Crystal record: MgYPd4 (F-43m)

This crystal was built from MgYNi4 (F-43m) by replacing Ni by Pd.

The geometry is from PBEsol (our DFT code, 420 eV cutoff) under symmetry constraints. Values from the hybrid HSE06 (our DFT code), the machine-learned potential PET-OMat-S and r2SCAN (our DFT code) follow a separate relaxation.

Computing times, on virtual CPUs of a shared AMD EPYC server
Method | k-points | One run
PBEsol (our DFT code) | 9×9×9 | 26 s on 1 CPU
r2SCAN (our DFT code) | 9×9×9 | 25 s on 1 CPU
mBEEF (VASP) | 9×9×9 | not given
HSEsol (our DFT code) | 7×7×7 | 65 s on 4 CPUs
HSE06 (our DFT code) | 7×7×7 | 54 s on 6 CPUs
PET-OMat-S | n/a | under 1 s on 1 CPU
One run is the wall time to compute the 6-atom cell from scratch, at fixed geometry with those k-points, plus any analysis of its bands, orbitals and charges, which differs between methods.

HSE06 tends to make a metal's bands too wide and its moments too large, so a GGA is often nearer to measurement. The density of states is a broadened average over interpolated bands, and can be 20% or more from the value at the Fermi level itself.

Cubic, F-43m (No. 216), with a = 7.467 Å
Mg 4c (1/4, 1/4, 1/4)
Pd 16e (0.124, 0.124, 0.624)
Y 4a (0, 0, 0)

Property | PBEsol | HSE06 | PET-OMat-S | r2SCAN
Formation energy (eV/atom) | −0.699 | −0.831 | −0.711 | −0.711
Volume per atom (Å³) | 17.34 | 17.80 | 18.06 | 17.73
Bulk modulus (GPa) | 137 | 124 | 119 | 131
Density of states at E_F (states/eV per atom) | 0.42 | 0.33 | n/a | 0.40
Shear modulus (GPa) | 54 | 47 | 50 | 47
Debye temperature from elasticity (K) | 322 | 302 | 313 | 303
Highest phonon at Γ (cm⁻¹) | 299 | 289 | 283 | 289

It has no band gap in PBEsol, and the states at the Fermi level are mainly Pd d. It has none in HSEsol or HSE06 either.

At 0 K, PBEsol finds no imaginary vibration at the zone centre, though the hybrid HSEsol in our DFT code finds it unstable, with imaginary vibration at the zone centre (down to 41i cm⁻¹).